Relaxed structures: Ta2Mo3

In Ta2Mo3, one Mo atom in 15 (14-fold site) was replaced by V or Re. All runs used one cell of 25 atoms, in which the atoms and the lattice relaxed.

V substituting for Mo (14-fold site) in Ta2Mo3 (I4/mmm), 1 in 15, relaxed in r2SCAN:
{"group": "I4", "cell": {"a": 7.139, "c": 16.046}, "sites": [["Mo", "2a", 0, 0, 0.1996], ["Mo", "2a", 0, 0, 0.4037], ["Mo", "8c", 0.1, 0.7, 0.6999], ["Mo", "8c", 0.1, 0.7011, 0.9038], ["Mo", "8c", 0.1018, 0.6993, 0.4967], ["Ta", "2a", 0, 0, 0.6009], ["Ta", "2a", 0, 0, 0.8003], ["Ta", "8c", 0.0992, 0.6997, 0.2994], ["Ta", "8c", 0.0999, 0.7009, 0.1004], ["V", "2a", 0, 0, 0.9944]]}

V substituting for Mo (14-fold site) in Ta2Mo3 (I4/mmm), 1 in 15, relaxed in PBEsol:
{"group": "I4", "cell": {"a": 7.093, "c": 15.938}, "sites": [["Mo", "2a", 0, 0, 0.1997], ["Mo", "2a", 0, 0, 0.4035], ["Mo", "8c", 0.0999, 0.7012, 0.9036], ["Mo", "8c", 0.1, 0.7, 0.6999], ["Mo", "8c", 0.1016, 0.6993, 0.4969], ["Ta", "2a", 0, 0, 0.6007], ["Ta", "2a", 0, 0, 0.8003], ["Ta", "8c", 0.0993, 0.6997, 0.2996], ["Ta", "8c", 0.0998, 0.701, 0.1002], ["V", "2a", 0, 0, 0.9949]]}

V substituting for Mo (14-fold site) in Ta2Mo3 (I4/mmm), 1 in 15, relaxed in r2SCAN+SOC:
{"group": "I4", "cell": {"a": 7.14, "c": 16.034}, "sites": [["Mo", "2a", 0, 0, 0.1996], ["Mo", "2a", 0, 0, 0.4037], ["Mo", "8c", 0.1, 0.7, 0.6999], ["Mo", "8c", 0.1, 0.7011, 0.9038], ["Mo", "8c", 0.1018, 0.6993, 0.4967], ["Ta", "2a", 0, 0, 0.6009], ["Ta", "2a", 0, 0, 0.8003], ["Ta", "8c", 0.0993, 0.6997, 0.2994], ["Ta", "8c", 0.0999, 0.7009, 0.1004], ["V", "2a", 0, 0, 0.9945]]}

Re substituting for Mo (14-fold site) in Ta2Mo3 (I4/mmm), 1 in 15, relaxed in r2SCAN:
{"group": "I4", "cell": {"a": 7.144, "c": 16.073}, "sites": [["Mo", "2a", 0, 0, 0.1995], ["Mo", "2a", 0, 0, 0.4035], ["Mo", "8c", 0.0996, 0.7003, 0.9038], ["Mo", "8c", 0.1002, 0.7001, 0.7], ["Mo", "8c", 0.1007, 0.6998, 0.4964], ["Re", "2a", 0, 0, 0.9973], ["Ta", "2a", 0, 0, 0.6009], ["Ta", "2a", 0, 0, 0.7996], ["Ta", "8c", 0.0996, 0.7005, 0.1006], ["Ta", "8c", 0.1005, 0.7002, 0.2989]]}

Re substituting for Mo (14-fold site) in Ta2Mo3 (I4/mmm), 1 in 15, relaxed in PBEsol:
{"group": "I4", "cell": {"a": 7.1, "c": 15.967}, "sites": [["Mo", "2a", 0, 0, 0.1996], ["Mo", "2a", 0, 0, 0.4033], ["Mo", "8c", 0.0996, 0.7001, 0.9035], ["Mo", "8c", 0.1002, 0.7001, 0.7001], ["Mo", "8c", 0.1007, 0.6998, 0.4966], ["Re", "2a", 0, 0, 0.9974], ["Ta", "2a", 0, 0, 0.6007], ["Ta", "2a", 0, 0, 0.7998], ["Ta", "8c", 0.0997, 0.7003, 0.1005], ["Ta", "8c", 0.1005, 0.7002, 0.2991]]}

Re substituting for Mo (14-fold site) in Ta2Mo3 (I4/mmm), 1 in 15, relaxed in r2SCAN+SOC:
{"group": "I4", "cell": {"a": 7.145, "c": 16.065}, "sites": [["Mo", "2a", 0, 0, 0.0035], ["Mo", "2a", 0, 0, 0.7995], ["Mo", "8c", 0.0996, 0.7002, 0.5037], ["Mo", "8c", 0.1002, 0.7001, 0.3001], ["Mo", "8c", 0.1008, 0.6998, 0.0964], ["Re", "2a", 0, 0, 0.5974], ["Ta", "2a", 0, 0, 0.2008], ["Ta", "2a", 0, 0, 0.3998], ["Ta", "8c", 0.0997, 0.7004, 0.7006], ["Ta", "8c", 0.1005, 0.7002, 0.899]]}
